Relaxed structures: WMoS4

Sheets with different numbers of (100) layers were taken from layered WMoS4, stacked as in the bulk. Indices refer to the conventional cell of the ordered crystal (C2/m). On the hexagonal axes of the simpler crystal in which Mo and W aren't told apart, (100) is of the type {0001}. Each sheet stands free in vacuum, and its atoms and in-plane lattice relaxed.

A sheet of WMoS4 (C2/m), 4 layers, relaxed in PBE+D3(BJ) (VASP):
24
Lattice="3.152 0 0 0 5.4597 0 0 0 34.284" pbc="T T F"
S 1.576 0.913 6.415
S 0 3.642 6.414
Mo 0 1.818 7.987
W 1.576 4.558 7.988
S 1.576 0.913 9.559
S 0 3.642 9.559
S 0 1.824 12.515
S 1.576 4.555 12.516
Mo 1.576 0.919 14.087
W 0 3.639 14.086
S 0 1.825 15.658
S 1.576 4.554 15.658
S 1.576 0.913 18.626
S 0 3.643 18.626
W 0 1.829 20.198
Mo 1.576 4.548 20.197
S 1.576 0.913 21.768
S 0 3.644 21.769
S 0 1.825 24.725
S 1.576 4.555 24.725
W 1.576 0.91 26.296
Mo 0 3.65 26.297
S 0 1.825 27.87
S 1.576 4.555 27.869
